Relaxed structures: PtS2

In PtS2, one Pt atom in 9 was replaced by Co, Zn or Te. All runs used one cell of 27 atoms, in which the atoms and the lattice relaxed.

PtS2 (P-3m1), relaxed in vdW-DF2 (VASP):
{"group": "P-3m1", "cell": {"a": 3.671, "c": 5.503}, "sites": [["Pt", "1a", 0, 0, 0], ["S", "2d", "1/3", "2/3", 0.7678]]}

Co substituting for Pt in PtS2 (P-3m1), 1 in 9, relaxed in r2SCAN+rVV10 (our DFT code):
{"group": "R-3m", "cell": {"a": 10.618, "c": 14.848}, "sites": [["Co", "3a", 0, 0, 0], ["Pt", "6c", 0, 0, 0.3333], ["Pt", "18f", 0, 0.3307, 0], ["S", "18h", 0.1059, 0.2119, 0.9201], ["S", "18h", 0.1099, 0.5549, 0.2513], ["S", "18h", 0.1107, 0.5553, 0.9175]]}

Co substituting for Pt in PtS2 (P-3m1), 1 in 9, relaxed in rVV10 (our DFT code):
{"group": "R-3m", "cell": {"a": 10.816, "c": 14.886}, "sites": [["Co", "3a", 0, 0, 0], ["Pt", "6c", 0, 0, 0.3333], ["Pt", "18f", 0, 0.3307, 0], ["S", "18h", 0.1057, 0.2113, 0.9193], ["S", "18h", 0.1098, 0.5549, 0.2502], ["S", "18h", 0.1108, 0.5554, 0.9165]]}

Co substituting for Pt in PtS2 (P-3m1), 1 in 9, relaxed in vdW-DF2 (VASP):
{"group": "R-3m", "cell": {"a": 10.975, "c": 15.957}, "sites": [["Co", "3a", 0, 0, 0], ["Pt", "6c", 0, 0, 0.3329], ["Pt", "18f", 0, 0.3307, 0], ["S", "18h", 0.1061, 0.2122, 0.9226], ["S", "18h", 0.11, 0.555, 0.2538], ["S", "18h", 0.1108, 0.5554, 0.9198]]}

Zn substituting for Pt in PtS2 (P-3m1), 1 in 9, spin-polarized, relaxed in r2SCAN+rVV10 (our DFT code):
{"group": "R-3m", "cell": {"a": 10.689, "c": 14.989}, "sites": [["Pt", "6c", 0, 0, 0.3331], ["Pt", "18f", 0, 0.334, 0], ["S", "18h", 0.1039, 0.552, 0.584], ["S", "18h", 0.1109, 0.2218, 0.2517], ["S", "18h", 0.111, 0.2221, 0.5856], ["Zn", "3a", 0, 0, 0]]}

Zn substituting for Pt in PtS2 (P-3m1), 1 in 9, spin-polarized, relaxed in rVV10 (our DFT code):
{"group": "R-3m", "cell": {"a": 10.895, "c": 14.987}, "sites": [["Pt", "6c", 0, 0, 0.3333], ["Pt", "18f", 0, 0.334, 0], ["S", "18h", 0.1035, 0.5518, 0.5828], ["S", "18h", 0.1108, 0.2217, 0.2506], ["S", "18h", 0.1111, 0.2221, 0.5841], ["Zn", "3a", 0, 0, 0]]}

Zn substituting for Pt in PtS2 (P-3m1), 1 in 9, spin-polarized, relaxed in vdW-DF2 (VASP):
{"group": "R-3m", "cell": {"a": 11.065, "c": 15.992}, "sites": [["Pt", "6c", 0, 0, 0.3331], ["Pt", "18f", 0, 0.334, 0], ["S", "18h", 0.102, 0.551, 0.5859], ["S", "18h", 0.1108, 0.2216, 0.2537], ["S", "18h", 0.111, 0.222, 0.5874], ["Zn", "3a", 0, 0, 0]]}

Te substituting for Pt in PtS2 (P-3m1), 1 in 9, relaxed in r2SCAN+rVV10 (our DFT code):
{"group": "R-3m", "cell": {"a": 10.66, "c": 16.404}, "sites": [["Pt", "6c", 0, 0, 0.3317], ["Pt", "18f", 0, 0.3358, 0], ["S", "18h", 0.092, 0.546, 0.5833], ["S", "18h", 0.1103, 0.2206, 0.5922], ["S", "18h", 0.1104, 0.5552, 0.9237], ["Te", "3a", 0, 0, 0]]}

Te substituting for Pt in PtS2 (P-3m1), 1 in 9, relaxed in rVV10 (our DFT code):
{"group": "R-3m", "cell": {"a": 10.907, "c": 15.835}, "sites": [["Pt", "6c", 0, 0, 0.332], ["Pt", "18f", 0, 0.336, 0], ["S", "18h", 0.0921, 0.546, 0.5801], ["S", "18h", 0.1104, 0.2207, 0.5887], ["S", "18h", 0.1109, 0.5555, 0.9203], ["Te", "3a", 0, 0, 0]]}

Te substituting for Pt in PtS2 (P-3m1), 1 in 9, relaxed in vdW-DF2 (VASP):
{"group": "R-3m", "cell": {"a": 11.083, "c": 16.909}, "sites": [["Pt", "6c", 0, 0, 0.3323], ["Pt", "18f", 0, 0.3363, 0], ["S", "18h", 0.0913, 0.5456, 0.5839], ["S", "18h", 0.1103, 0.2207, 0.5918], ["S", "18h", 0.1111, 0.2222, 0.257], ["Te", "3a", 0, 0, 0]]}
